Relaxed structures: Zr5Se4

Films of Zr5Se4 with (110) faces were cut to different thicknesses. Each has the bulk's composition, and bare surfaces. The in-plane lattice was held at the bulk's, and all atoms relaxed.

The (110) surface of Zr5Se4 (I4/m), 7.3 Å film, relaxed in r2SCAN:
9
Lattice="7.6158 -0.0048 0 -0.878 3.5548 0 0 0 17.79" pbc="T T F"
Se 1.079 2.152 6.479
Zr 6.292 3.44 6.682
Se 4.846 1.197 7.304
Zr 2.409 0.595 8.383
Zr -0.439 1.777 8.895
Zr 4.328 2.955 9.407
Se 1.891 2.353 10.486
Zr 0.446 0.11 11.108
Se 5.659 1.398 11.311

The (110) surface of Zr5Se4 (I4/m), 7.3 Å film, relaxed in PBEsol:
9
Lattice="7.528 0 0 -0.8657 3.5049 0 0 0 17.79" pbc="T T F"
Se 1.075 2.125 6.507
Zr 6.214 3.394 6.675
Se 4.778 1.18 7.318
Zr 2.362 0.583 8.395
Zr -0.433 1.752 8.895
Zr 4.3 2.921 9.395
Se 1.884 2.325 10.472
Zr 0.449 0.111 11.115
Se 5.587 1.38 11.283

The (110) surface of Zr5Se4 (I4/m), 14.6 Å film, relaxed in r2SCAN:
18
Lattice="7.6158 -0.0048 0 -0.878 3.5548 0 0 0 25.0984" pbc="T T F"
Se 1.066 2.149 6.472
Zr 6.275 3.436 6.638
Se 4.839 1.195 7.261
Zr 2.383 0.589 8.36
Zr 7.161 1.769 8.882
Zr 4.356 2.962 9.346
Se 1.894 2.354 10.436
Zr 0.458 0.113 11.263
Se 5.624 1.389 11.282
Se 1.553 0.383 13.817
Zr 6.719 1.66 13.835
Se 4.404 2.974 14.663
Zr 1.943 2.366 15.753
Zr 0.016 0.004 16.216
Zr 4.793 1.184 16.738
Se 2.338 0.577 17.838
Zr 0.024 1.892 18.461
Se 5.233 3.178 18.626

The (110) surface of Zr5Se4 (I4/m), 14.6 Å film, relaxed in PBEsol:
18
Lattice="7.528 0 0 -0.8657 3.5049 0 0 0 25.0984" pbc="T T F"
Se 1.054 2.12 6.538
Zr 6.191 3.389 6.674
Se 4.763 1.176 7.318
Zr 2.334 0.577 8.412
Zr 7.073 1.747 8.92
Zr 4.309 2.924 9.383
Se 1.875 2.323 10.478
Zr 0.444 0.11 11.283
Se 5.539 1.368 11.303
Se 1.556 0.384 13.795
Zr 6.651 1.643 13.816
Se 4.354 2.935 14.621
Zr 1.92 2.334 15.715
Zr 0.023 0.006 16.178
Zr 4.761 1.176 16.686
Se 2.332 0.576 17.78
Zr 0.039 1.869 18.425
Se 5.175 3.138 18.56

The (110) surface of Zr5Se4 (I4/m), 21.9 Å film, relaxed in r2SCAN:
27
Lattice="7.6158 -0.0048 0 -0.878 3.5548 0 0 0 32.4067" pbc="T T F"
Se 1.08 2.153 6.431
Zr 6.29 3.439 6.602
Se 4.852 1.198 7.22
Zr 2.397 0.592 8.315
Zr 7.174 1.772 8.844
Zr 4.371 2.965 9.305
Se 1.905 2.356 10.392
Zr 0.465 0.115 11.225
Se 5.632 1.391 11.238
Se 1.549 0.383 13.8
Zr 6.72 1.66 13.782
Se 4.409 2.975 14.609
Zr 1.923 2.361 15.731
Zr 0 0 16.203
Zr 4.814 1.189 16.676
Se 2.329 0.575 17.797
Zr 0.018 1.89 18.625
Se 5.188 3.167 18.607
Se 1.106 2.159 21.169
Zr 6.273 3.435 21.182
Se 4.833 1.194 22.014
Zr 2.367 0.585 23.102
Zr -0.436 1.778 23.563
Zr 4.34 2.958 24.091
Se 1.886 2.352 25.186
Zr 0.448 0.111 25.805
Se 5.658 1.397 25.976

The (110) surface of Zr5Se4 (I4/m), 21.9 Å film, relaxed in PBEsol:
27
Lattice="7.528 0 0 -0.8657 3.5049 0 0 0 32.4067" pbc="T T F"
Se 1.084 2.127 6.539
Zr 6.221 3.396 6.681
Se 4.792 1.184 7.32
Zr 2.364 0.584 8.409
Zr -0.427 1.754 8.924
Zr 4.339 2.931 9.384
Se 1.901 2.329 10.477
Zr 0.467 0.115 11.284
Se 5.56 1.373 11.301
Se 1.551 0.383 13.819
Zr 6.648 1.642 13.813
Se 4.351 2.934 14.612
Zr 1.898 2.328 15.737
Zr 0 0 16.203
Zr 4.764 1.177 16.67
Se 2.311 0.571 17.795
Zr 0.014 1.863 18.593
Se 5.112 3.122 18.588
Se 1.103 2.132 21.106
Zr 6.196 3.39 21.123
Se 4.761 1.176 21.93
Zr 2.323 0.574 23.022
Zr 7.089 1.751 23.483
Zr 4.299 2.921 23.997
Se 1.87 2.321 25.087
Zr 0.441 0.109 25.726
Se 5.578 1.378 25.868
